Relaxed structures: TlGaO2

In TlGaO2, one Tl atom in 8 was replaced by Mg, In or Pb. All runs used one cell of 32 atoms, in which the atoms and the lattice relaxed.

TlGaO2 (Ima2), relaxed in r2SCAN (our DFT code):
{"group": "Ima2", "cell": {"a": 5.781, "b": 8.068, "c": 5.386}, "sites": [["Ga", "4b", 0.25, 0.6267, 0.0221], ["O", "4a", 0, 0, 0.6263], ["O", "4b", 0.25, 0.6714, 0.6871], ["Tl", "4b", 0.25, 0.1263, 0.9998]]}

TlGaO2 (Ima2), relaxed in vdW-DF3-opt1 (Quantum ESPRESSO):
{"group": "Ima2", "cell": {"a": 5.766, "b": 8.051, "c": 5.359}, "sites": [["Ga", "4b", 0.25, 0.6268, 0.0206], ["O", "4a", 0, 0, 0.6335], ["O", "4b", 0.25, 0.6668, 0.6803], ["Tl", "4b", 0.25, 0.1303, 0.0008]]}

TlGaO2 (Ima2), relaxed in HSE03 (our DFT code):
{"group": "Ima2", "cell": {"a": 5.812, "b": 8.085, "c": 5.425}, "sites": [["Ga", "4b", 0.25, 0.6268, 0.023], ["O", "4a", 0, 0, 0.6246], ["O", "4b", 0.25, 0.6729, 0.6906], ["Tl", "4b", 0.25, 0.1245, 0.9971]]}

Mg substituting for Tl in TlGaO2 (Ima2), 1 in 8, spin-polarized, relaxed in r2SCAN (our DFT code):
32
Lattice="5.7711 -0.0314 5.3338 5.7711 0.0314 -5.3338 0 8.1007 -5.3805" pbc="T T T"
O 5.821 8.069 -8.721
Ga 4.328 7.126 -8.124
O 4.328 6.874 -6.269
O 5.773 4.168 -6.075
Ga 7.179 3.087 -5.537
Ga 4.328 5.143 -5.459
Tl 1.263 7.092 -5.51
Tl 7.394 7.092 -5.51
O 7.186 2.668 -3.752
O 4.328 5.477 -3.66
O 10.099 5.465 -3.659
O 8.607 8.037 -3.388
Ga 7.266 1.045 -2.885
Tl 10.099 3.082 -2.754
Tl 1.645 5.015 -2.836
Tl 7.011 5.015 -2.836
Ga 4.328 7.076 -2.763
Tl 4.328 2.402 -1.954
O 1.344 1.431 -1.091
O 7.313 1.431 -1.091
O 4.328 6.764 -0.975
O 2.872 4.095 -0.695
O 5.785 4.095 -0.695
O 8.655 4.136 -0.741
Ga 7.249 3.055 -0.203
Ga 4.328 5.096 -0.131
Tl 10.099 1.391 0.249
Mg 4.328 0.385 0.325
O 7.242 2.636 1.582
O 2.986 0.054 1.824
O 5.671 0.054 1.824
Ga 7.162 1.014 2.449

Mg substituting for Tl in TlGaO2 (Ima2), 1 in 8, spin-polarized, relaxed in PBEsol (our DFT code):
32
Lattice="5.7466 -0.0228 5.2919 5.7466 0.0228 -5.2919 0 8.0465 -5.3255" pbc="T T T"
O 5.791 8.021 -8.677
Ga 4.31 7.082 -8.041
O 4.31 6.838 -6.184
O 5.752 4.119 -6.054
Ga 7.158 3.051 -5.467
Ga 4.31 5.088 -5.395
Tl 1.296 7.002 -5.424
Tl 7.324 7.002 -5.424
O 7.175 2.687 -3.664
O 4.31 5.379 -3.583
O 10.057 5.406 -3.592
O 8.575 7.998 -3.385
Ga 7.23 1.035 -2.836
Tl 1.576 5.031 -2.771
Tl 7.044 5.031 -2.771
Tl 10.057 3.029 -2.728
Ga 4.31 7.016 -2.74
Tl 4.31 2.51 -2.131
O 1.374 1.374 -1.025
O 7.246 1.374 -1.025
O 4.31 6.755 -0.935
O 8.615 4.097 -0.762
O 2.861 4.069 -0.718
O 5.759 4.069 -0.718
Ga 7.209 3.028 -0.175
Ga 4.31 5.068 -0.116
Tl 10.057 1.296 0.141
Mg 4.31 0.456 0.296
O 7.192 2.665 1.628
O 2.97 0.062 1.793
O 5.65 0.062 1.793
Ga 7.136 1.013 2.456

Mg substituting for Tl in TlGaO2 (Ima2), 1 in 8, spin-polarized, relaxed in HSE06 (our DFT code):
32
Lattice="5.7935 -0.0398 5.3953 5.7935 0.0398 -5.3953 0 8.1429 -5.4551" pbc="T T T"
O 5.844 8.116 -8.826
Ga 4.345 7.163 -8.242
O 4.345 6.903 -6.384
O 5.796 4.204 -6.131
Ga 7.201 3.109 -5.625
Tl 1.218 7.176 -5.597
Tl 7.473 7.176 -5.597
Ga 4.345 5.188 -5.547
Tl 4.345 1.548 -4.979
O 7.202 2.658 -3.848
O 4.345 5.552 -3.754
O 10.139 5.506 -3.737
O 8.64 8.076 -3.431
Ga 7.296 1.058 -2.939
Tl 1.708 4.999 -2.889
Tl 6.983 4.999 -2.889
Tl 10.139 3.118 -2.756
Ga 4.345 7.118 -2.797
Tl 4.345 2.343 -1.822
O 1.342 1.466 -1.154
O 7.348 1.466 -1.154
O 4.345 6.76 -1.023
O 2.892 4.095 -0.703
O 5.798 4.095 -0.703
O 8.688 4.164 -0.736
Ga 7.282 3.069 -0.23
Ga 4.345 5.11 -0.143
Mg 4.345 0.309 0.354
O 7.281 2.618 1.547
O 3.001 0.048 1.857
O 5.689 0.048 1.857
Ga 7.188 1.018 2.456

Mg substituting for Tl in TlGaO2 (Ima2), 1 in 8, spin-polarized, relaxed in HSE03 (our DFT code):
32
Lattice="5.7962 -0.0398 5.3972 5.7962 0.0398 -5.3972 0 8.145 -5.457" pbc="T T T"
O 5.847 8.118 -8.829
Ga 4.347 7.166 -8.245
O 4.347 6.905 -6.385
O 5.798 4.204 -6.134
Ga 7.205 3.109 -5.626
Tl 1.219 7.177 -5.598
Tl 7.475 7.177 -5.598
Ga 4.347 5.189 -5.548
Tl 4.347 1.545 -4.988
O 7.207 2.659 -3.848
O 4.347 5.552 -3.754
O 10.143 5.507 -3.738
O 8.644 8.078 -3.432
Ga 7.3 1.058 -2.94
Tl 1.705 5.002 -2.889
Tl 6.989 5.002 -2.889
Tl 10.143 3.117 -2.758
Ga 4.347 7.119 -2.798
Tl 4.347 2.348 -1.831
O 1.344 1.465 -1.153
O 7.351 1.465 -1.153
O 4.347 6.762 -1.023
O 2.894 4.096 -0.704
O 5.801 4.096 -0.704
O 8.692 4.164 -0.737
Ga 7.285 3.069 -0.229
Ga 4.347 5.111 -0.143
Mg 4.347 0.31 0.354
O 7.284 2.62 1.549
O 3.003 0.049 1.857
O 5.691 0.049 1.857
Ga 7.191 1.018 2.458

In substituting for Tl in TlGaO2 (Ima2), 1 in 8, relaxed in r2SCAN (our DFT code):
32
Lattice="5.7781 -0.011 5.3574 5.7781 0.011 -5.3574 0 8.0809 -5.3739" pbc="T T T"
O 5.803 8.065 -8.71
Ga 4.334 7.089 -8.127
O 4.334 6.761 -6.295
O 5.789 4.099 -6.048
Ga 7.217 3.037 -5.512
Ga 4.334 5.075 -5.452
Tl 1.362 7.051 -5.44
Tl 7.305 7.051 -5.44
O 7.228 2.653 -3.715
O 10.112 5.449 -3.664
O 4.334 5.396 -3.645
O 8.642 8.054 -3.353
Ga 7.253 1.026 -2.838
Tl 1.501 5.036 -2.753
Tl 7.166 5.036 -2.753
Ga 4.334 7.021 -2.789
Tl 10.112 3.057 -2.712
Tl 4.334 2.82 -2.466
O 1.337 1.403 -1.044
O 7.33 1.403 -1.044
O 4.334 6.723 -0.984
O 2.875 4.081 -0.688
O 5.793 4.081 -0.688
O 8.656 4.088 -0.691
Ga 7.229 3.026 -0.154
Ga 4.334 5.074 -0.112
Tl 10.112 1.125 0.034
In 4.334 0.819 0.154
O 7.218 2.642 1.643
O 2.944 0.011 1.921
O 5.723 0.011 1.921
Ga 7.192 1.015 2.52

In substituting for Tl in TlGaO2 (Ima2), 1 in 8, relaxed in PBEsol (our DFT code):
32
Lattice="5.7568 -0.0085 5.326 5.7568 0.0085 -5.326 0 8.0402 -5.3386" pbc="T T T"
O 5.778 8.028 -8.694
Ga 4.318 7.05 -8.079
O 4.318 6.744 -6.243
O 5.768 4.068 -6.045
Ga 7.194 3.015 -5.468
Ga 4.318 5.046 -5.419
Tl 1.37 6.991 -5.385
Tl 7.265 6.991 -5.385
O 7.204 2.673 -3.657
O 4.318 5.338 -3.602
O 10.074 5.391 -3.62
O 8.614 8.019 -3.368
Ga 7.222 1.023 -2.808
Ga 4.318 6.987 -2.773
Tl 10.074 3.012 -2.688
Tl 1.477 5.041 -2.715
Tl 7.158 5.041 -2.715
Tl 4.318 2.828 -2.497
O 1.352 1.359 -1
O 7.283 1.359 -1
O 4.318 6.715 -0.957
O 2.866 4.055 -0.716
O 5.769 4.055 -0.716
O 8.624 4.06 -0.719
Ga 7.198 3.006 -0.142
Ga 4.318 5.048 -0.109
Tl 10.074 1.118 0.026
In 4.318 0.862 0.129
O 7.188 2.665 1.669
O 2.927 0.014 1.888
O 5.708 0.014 1.888
Ga 7.17 1.015 2.518

In substituting for Tl in TlGaO2 (Ima2), 1 in 8, relaxed in HSE06 (our DFT code):
32
Lattice="5.8015 -0.013 5.3948 5.8015 0.013 -5.3948 0 8.1057 -5.4143" pbc="T T T"
O 5.826 8.094 -8.765
Ga 4.351 7.111 -8.191
O 4.351 6.769 -6.362
O 5.812 4.112 -6.083
Ga 7.243 3.047 -5.556
Ga 4.351 5.094 -5.496
Tl 1.365 7.091 -5.474
Tl 7.337 7.091 -5.474
O 7.255 2.65 -3.762
O 4.351 5.431 -3.694
O 10.153 5.48 -3.713
O 8.677 8.081 -3.37
Ga 7.283 1.033 -2.864
Tl 1.524 5.029 -2.768
Tl 7.178 5.029 -2.768
Ga 4.351 7.042 -2.816
Tl 10.153 3.093 -2.718
Tl 4.351 2.811 -2.432
O 1.344 1.422 -1.072
O 7.358 1.422 -1.072
O 4.351 6.729 -1.013
O 2.889 4.087 -0.685
O 5.813 4.087 -0.685
O 8.692 4.099 -0.688
Ga 7.261 3.034 -0.161
Ga 4.351 5.091 -0.121
Tl 10.153 1.125 0.059
In 4.351 0.807 0.177
O 7.249 2.637 1.633
O 2.958 0.013 1.942
O 5.744 0.013 1.942
Ga 7.221 1.02 2.531

In substituting for Tl in TlGaO2 (Ima2), 1 in 8, relaxed in HSE03 (our DFT code):
32
Lattice="5.8047 -0.0129 5.398 5.8047 0.0129 -5.398 0 8.1067 -5.4172" pbc="T T T"
O 5.829 8.095 -8.77
Ga 4.354 7.112 -8.196
O 4.354 6.77 -6.366
O 5.815 4.112 -6.086
Ga 7.247 3.047 -5.559
Ga 4.354 5.094 -5.5
Tl 1.366 7.09 -5.476
Tl 7.341 7.09 -5.476
O 7.259 2.651 -3.763
O 4.354 5.431 -3.696
O 10.158 5.48 -3.715
O 8.682 8.082 -3.372
Ga 7.287 1.033 -2.865
Tl 1.524 5.032 -2.769
Tl 7.183 5.032 -2.769
Ga 4.354 7.043 -2.817
Tl 10.158 3.092 -2.719
Tl 4.354 2.813 -2.438
O 1.346 1.421 -1.072
O 7.361 1.421 -1.072
O 4.354 6.73 -1.014
O 2.891 4.087 -0.686
O 5.816 4.087 -0.686
O 8.697 4.099 -0.688
Ga 7.264 3.034 -0.161
Ga 4.354 5.092 -0.121
Tl 10.158 1.124 0.057
In 4.354 0.809 0.175
O 7.252 2.638 1.635
O 2.959 0.013 1.944
O 5.748 0.013 1.944
Ga 7.225 1.02 2.533

Pb substituting for Tl in TlGaO2 (Ima2), 1 in 8, relaxed in r2SCAN (our DFT code):
32
Lattice="5.7749 -0.0047 5.3704 5.7749 0.0047 -5.3704 0 8.0829 -5.3773" pbc="T T T"
O 5.79 8.065 -8.752
Ga 4.331 7.083 -8.158
O 4.331 6.779 -6.317
O 5.771 4.064 -6.068
Ga 7.209 3.029 -5.508
Ga 4.331 5.085 -5.482
Tl 1.337 6.997 -5.432
Tl 7.325 6.997 -5.432
O 7.215 2.65 -3.706
O 4.331 5.413 -3.672
O 10.106 5.44 -3.657
O 8.648 8.06 -3.382
Ga 7.213 1.027 -2.822
Ga 4.331 7.028 -2.779
Tl 10.106 3.046 -2.683
Tl 1.449 5.065 -2.74
Tl 7.213 5.065 -2.74
Tl 4.331 2.996 -2.65
O 1.512 1.383 -1.013
O 7.151 1.383 -1.013
O 4.331 6.695 -0.982
O 2.897 4.034 -0.668
O 5.766 4.034 -0.668
O 8.666 4.06 -0.698
Ga 7.228 3.024 -0.137
Ga 4.331 5.052 -0.09
Tl 10.106 1.087 0.027
Pb 4.331 0.919 0.15
O 7.223 2.646 1.664
O 2.945 0.048 1.948
O 5.717 0.048 1.948
Ga 7.225 1.022 2.549

Pb substituting for Tl in TlGaO2 (Ima2), 1 in 8, relaxed in PBEsol (our DFT code):
32
Lattice="5.7529 -0.0022 5.3356 5.7529 0.0022 -5.3356 0 8.0461 -5.3388" pbc="T T T"
O 5.764 8.032 -8.732
Ga 4.315 7.046 -8.107
O 4.315 6.77 -6.258
O 5.745 4.035 -6.066
Ga 7.181 3.012 -5.463
Ga 4.315 5.059 -5.441
Tl 1.337 6.948 -5.381
Tl 7.292 6.948 -5.381
O 7.186 2.67 -3.649
O 4.315 5.361 -3.621
O 10.068 5.384 -3.606
O 8.618 8.03 -3.397
Ga 7.182 1.023 -2.793
Ga 4.315 7.001 -2.756
Tl 10.068 3.009 -2.666
Tl 1.446 5.066 -2.705
Tl 7.183 5.066 -2.705
Tl 4.315 2.969 -2.64
O 1.537 1.345 -0.972
O 7.092 1.345 -0.972
O 4.315 6.696 -0.947
O 2.886 4.014 -0.696
O 5.743 4.014 -0.696
O 8.637 4.033 -0.731
Ga 7.201 3.009 -0.127
Ga 4.315 5.031 -0.085
Tl 10.068 1.097 0.03
Pb 4.315 0.936 0.121
O 7.197 2.668 1.687
O 2.927 0.048 1.911
O 5.702 0.048 1.911
Ga 7.2 1.021 2.542

Pb substituting for Tl in TlGaO2 (Ima2), 1 in 8, relaxed in vdW-DF3-opt1 (Quantum ESPRESSO):
32
Lattice="5.7569 -0.0005 5.3412 5.7569 0.0005 -5.3412 0 8.0672 -5.3418" pbc="T T T"
O 5.768 8.053 -8.747
Ga 4.318 7.065 -8.11
O 4.318 6.793 -6.253
O 5.75 4.042 -6.076
Ga 7.187 3.018 -5.461
Ga 4.318 5.069 -5.442
Tl 1.349 6.958 -5.388
Tl 7.287 6.958 -5.388
O 7.19 2.684 -3.638
O 4.318 5.368 -3.614
O 10.074 5.394 -3.6
O 8.624 8.053 -3.406
Ga 7.186 1.025 -2.79
Ga 4.318 7.021 -2.757
Tl 4.318 2.965 -2.651
Tl 10.074 3.007 -2.683
Tl 1.447 5.088 -2.712
Tl 7.188 5.088 -2.712
O 1.55 1.341 -0.96
O 7.085 1.341 -0.96
O 4.318 6.723 -0.939
O 2.889 4.026 -0.699
O 5.747 4.026 -0.699
O 8.642 4.042 -0.735
Ga 7.205 3.017 -0.119
Ga 4.318 5.048 -0.081
Tl 10.074 1.101 0.012
Pb 4.318 0.951 0.105
O 7.202 2.684 1.703
O 2.928 0.051 1.907
O 5.708 0.051 1.907
Ga 7.206 1.024 2.551

Pb substituting for Tl in TlGaO2 (Ima2), 1 in 8, relaxed in HSE06 (our DFT code):
32
Lattice="5.7941 -0.0064 5.4187 5.7941 0.0064 -5.4187 0 8.0709 -5.4283" pbc="T T T"
O 5.814 8.046 -8.822
Ga 4.346 7.073 -8.224
O 4.346 6.786 -6.373
O 5.793 4.076 -6.124
Ga 7.228 3.021 -5.573
Ga 4.346 5.09 -5.536
Tl 1.336 6.986 -5.477
Tl 7.355 6.986 -5.477
O 7.241 2.643 -3.77
O 4.346 5.405 -3.723
O 10.14 5.433 -3.695
O 8.672 8.039 -3.403
Ga 7.238 1.033 -2.863
Tl 1.453 5.054 -2.768
Tl 7.238 5.054 -2.768
Ga 4.346 7.004 -2.809
Tl 10.14 3.035 -2.659
Tl 4.346 2.992 -2.629
O 1.476 1.386 -1.055
O 7.215 1.386 -1.055
O 4.346 6.677 -1.011
O 2.913 4.018 -0.664
O 5.778 4.018 -0.664
O 8.692 4.069 -0.705
Ga 7.257 3.015 -0.154
Ga 4.346 5.046 -0.084
Tl 10.14 1.083 0.059
Pb 4.346 0.916 0.195
O 7.244 2.637 1.649
O 2.966 0.047 1.957
O 5.725 0.047 1.957
Ga 7.247 1.026 2.555
